Computed properties of PbGe4Se2Te3 (Cm)

This crystal was modelled from SnGe4Se2Te3 (Cm; itself made from GeTe by substitution) by replacing Sn by Pb.

Structure relaxed by PBEsol in the program GPAW. Also run on that structure: the hybrid HSE06 (VASP) and LAK (VASP). Relaxed separately: the machine-learned potential PET-MAD-S 1.6.

Computing times, on virtual CPUs of a shared server
Method | k-points | One run
PBEsol (GPAW) | 9×9×2 | 2.4 min on 4 CPUs
LAK (VASP) | 9×9×2 | not given
HSE06 (VASP) | 5×5×1 | not given
PET-MAD-S 1.6 | n/a | under 1 s on 1 CPU
One run is the wall time to compute the 10-atom cell from scratch, at fixed geometry with those k-points, plus any analysis of its bands, orbitals and charges, which differs between methods.

Spin-orbit coupling is left out of the properties listed below, though the crystal holds Pb and Te.

Property | Method and value
Band gap (eV) | PBEsol gives 0.25, HSE06 gives 0.55, LAK gives 0.45
Formation energy (eV/atom) | PBEsol gives −0.192, PET-MAD-S 1.6 gives −0.158
Volume per atom (Å³) | PBEsol gives 25.58, PET-MAD-S 1.6 gives 27.89
Bulk modulus (GPa) | PET-MAD-S 1.6 gives 28
Harmonic-mean hole mass (m_e) | LAK gives 0.07

The PBEsol gap is so narrow that the bands may be crossed or inverted.

At 0 K, PET-MAD-S 1.6 finds no imaginary vibration in a supercell of 40 atoms.

data_PbGe4Se2Te3
_symmetry_space_group_name_H-M 'Cm'
_symmetry_Int_Tables_number 8
_cell_length_a 7.3
_cell_length_b 4.126
_cell_length_c 17.134
_cell_angle_alpha 90
_cell_angle_beta 97.54
_cell_angle_gamma 90
loop_
_atom_site_label
_atom_site_fract_x
_atom_site_fract_y
_atom_site_fract_z
Ge1 0.9986 0 0.9838
Ge2 0.5891 0 0.7825
Ge3 0.1901 0 0.6052
Ge4 0.8089 0 0.4283
Se1 0.9298 0 0.6971
Se2 0.5382 0 0.5182
Pb1 0.4123 0 0.2051
Te1 0.3203 0 0.8859
Te2 0.1381 0 0.3303
Te3 0.7217 0 0.0848